Relaxed structures: Au3SnBi3

The outermost plane of Bi on both faces of a (10-11) film of Au3SnBi3 was replaced by As, Sb or Pb. The film has 28 atoms in its cell. They relaxed, at the in-plane lattice that an earlier step gave it.

A (10-11) film of Au3SnBi3, about 14 Å thick (on the ordered crystal's own axes), relaxed in PBEsol:
28
Lattice="7.4956 0.0001 0 -2.6254 7.0207 0 0 0 25.5157" pbc="T T F"
Bi 2.746 6.644 7.058
Bi -1.495 4.993 7.173
Au 1.291 4.344 7.643
Sn 3.459 2.685 7.928
Bi 0.195 1.83 8.234
Au 0.155 6.976 8.297
Au 3.888 5.479 9.309
Au 5.702 3.361 9.575
Au 2.045 1.825 10.446
Bi 4.804 0.402 10.471
Sn -1.239 6.112 10.681
Bi 3.574 3.863 11.731
Bi -0.269 2.666 11.914
Au 1.099 5.269 12.072
Au -1.479 5.394 13.444
Bi 2.513 0.977 13.602
Bi 3.541 6.801 13.785
Sn 0.858 4.551 14.835
Bi 4.936 3.241 15.045
Au 0.2 1.817 15.07
Au 4.038 0.281 15.941
Au 3.226 5.185 16.207
Au -0.536 3.688 17.218
Bi 2.05 1.813 17.282
Sn 6.281 0.957 17.587
Au -1.672 6.319 17.872
Bi 1.115 5.67 18.342
Bi 4.369 4.019 18.458

A (10-11) film of Au3SnBi3, about 14 Å thick (on the ordered crystal's own axes), with As for the outermost Bi, relaxed in PBEsol:
28
Lattice="7.4956 0.0001 0 -2.6254 7.0207 0 0 0 24.4026" pbc="T T F"
As 2.544 6.582 6.875
As -1.043 4.73 6.994
Au 1.5 4.287 7.129
Sn 3.532 2.45 7.347
Bi 0.266 1.79 7.652
Au 0.149 6.777 7.899
Au 3.819 5.334 8.621
Au 5.672 3.239 8.968
Bi 4.865 0.44 9.934
Au 2.04 1.693 9.92
Sn -1.406 5.999 10.092
Bi 3.52 3.809 11.134
Bi -0.236 2.678 11.373
Au 1.084 5.314 11.538
Au -1.465 5.349 12.864
Bi 2.481 0.964 13.03
Bi 3.595 6.854 13.269
Sn 1.026 4.664 14.31
Au 0.204 1.95 14.483
Bi 4.875 3.203 14.468
Au 4.069 0.403 15.434
Au 3.296 5.329 15.782
Au -0.53 3.886 16.503
Bi 1.979 1.852 16.751
Sn 6.208 1.192 17.055
Au -1.88 6.376 17.274
As 0.662 5.933 17.409
As 4.571 4.082 17.528

A (10-11) film of Au3SnBi3, about 14 Å thick (on the ordered crystal's own axes), with Sb for the outermost Bi, relaxed in PBEsol:
28
Lattice="7.4956 0.0001 0 -2.6254 7.0207 0 0 0 24.4026" pbc="T T F"
Sb 2.613 6.511 6.61
Sb -1.409 4.931 6.732
Au 1.264 4.217 6.939
Sn 3.464 2.635 7.359
Bi 0.168 1.732 7.654
Au 0.138 6.916 7.75
Au 3.946 5.499 8.704
Au 5.702 3.315 8.989
Bi 4.792 0.362 9.911
Au 2.036 1.838 9.857
Sn -1.242 6.116 10.151
Bi 3.586 3.862 11.134
Bi -0.279 2.627 11.347
Au 1.09 5.234 11.5
Au -1.47 5.429 12.902
Bi 2.524 1.015 13.056
Bi 3.529 6.801 13.268
Sn 0.861 4.547 14.251
Au 0.209 1.804 14.546
Bi 4.949 3.281 14.492
Au 4.038 0.328 15.414
Au 3.169 5.164 15.699
Bi 2.077 1.911 16.749
Au -0.519 3.747 16.653
Sn 6.276 1.007 17.043
Au -1.645 6.446 17.463
Sb 1.028 5.733 17.671
Sb 4.502 4.153 17.793

A (10-11) film of Au3SnBi3, about 14 Å thick (on the ordered crystal's own axes), with Sb for the outermost Bi, relaxed in r2SCAN:
28
Lattice="7.4956 0.0001 0 -2.6254 7.0207 0 0 0 24.4026" pbc="T T F"
Sb 2.544 6.462 6.35
Au 1.547 3.982 6.366
Sb -0.942 5.088 6.378
Bi 0.196 1.745 7.379
Sn 3.656 2.704 7.502
Au 0.302 7.01 7.789
Au 3.927 5.626 8.495
Au 6.037 3.668 8.685
Au 1.96 1.863 9.717
Bi 4.806 0.224 10.056
Sn -1.308 6.181 10.116
Bi 3.538 3.896 10.856
Bi -0.388 2.617 11.114
Au 1.05 5.136 11.54
Au -1.431 5.527 12.862
Bi 2.632 1.026 13.289
Bi 3.576 6.767 13.546
Bi 4.934 3.419 14.347
Sn 0.927 4.482 14.287
Au 0.285 1.779 14.686
Au 1.078 6.996 15.718
Au 3.188 5.037 15.908
Au -0.683 3.653 16.614
Sn 6.085 0.939 16.9
Bi 2.049 1.898 17.024
Sb 0.561 5.575 18.024
Au -1.927 6.681 18.037
Sb 4.571 4.201 18.053

A (10-11) film of Au3SnBi3, about 14 Å thick (on the ordered crystal's own axes), with Pb for the outermost Bi, relaxed in PBEsol:
28
Lattice="7.4956 0.0001 0 -2.6254 7.0207 0 0 0 24.4026" pbc="T T F"
Pb 5.346 0.058 6.454
Pb -1.34 4.984 6.48
Au 1.437 4.605 7.366
Bi 0.315 1.988 7.603
Sn 3.497 2.781 7.562
Au 2.804 0.014 7.826
Au 3.948 5.546 8.517
Au 5.825 3.414 9.015
Bi 4.914 0.336 10.022
Au 2.07 1.775 9.96
Sn -1.297 6.099 10.079
Bi 3.556 3.932 11.058
Bi -0.266 2.623 11.385
Au 1.074 5.262 11.565
Au -1.455 5.402 12.838
Bi 2.511 1.019 13.017
Bi 3.559 6.731 13.345
Sn 0.917 4.564 14.323
Au 0.174 1.868 14.442
Bi 4.826 3.307 14.38
Au 3.915 0.228 15.388
Au 3.167 5.118 15.885
Au -0.56 3.628 16.576
Sn 6.243 0.861 16.841
Bi 1.93 1.654 16.799
Au -1.817 6.058 17.036
Pb 4.394 3.584 17.948
Pb 0.959 5.679 17.923

A (10-11) film of Au3SnBi3, about 14 Å thick (on the ordered crystal's own axes), with Pb for the outermost Bi, relaxed in r2SCAN:
28
Lattice="7.4956 0.0001 0 -2.6254 7.0207 0 0 0 24.4026" pbc="T T F"
Pb 5.332 0.141 6.299
Pb -1.277 5.064 6.309
Au 1.563 4.659 7.158
Bi 0.298 2.119 7.341
Sn 3.559 2.807 7.572
Au 2.828 0.024 7.788
Au 4.058 5.663 8.366
Au 5.95 3.56 8.91
Au 1.96 1.896 9.797
Bi 4.879 0.082 10.049
Sn -1.276 6.219 10.104
Bi 3.582 3.912 10.915
Bi -0.423 2.409 11.234
Au 0.996 4.999 11.519
Au -1.377 5.664 12.883
Bi 2.668 1.234 13.168
Bi 3.533 6.752 13.488
Sn 0.895 4.444 14.298
Bi 4.861 3.561 14.353
Au 0.284 1.746 14.605
Au 3.79 0.083 15.493
Au 3.057 5.001 16.037
Au -0.584 3.618 16.615
Sn 6.181 0.836 16.831
Bi 1.946 1.524 17.062
Au -1.944 6.004 17.245
Pb 4.408 3.501 18.104
Pb 0.896 5.599 18.094
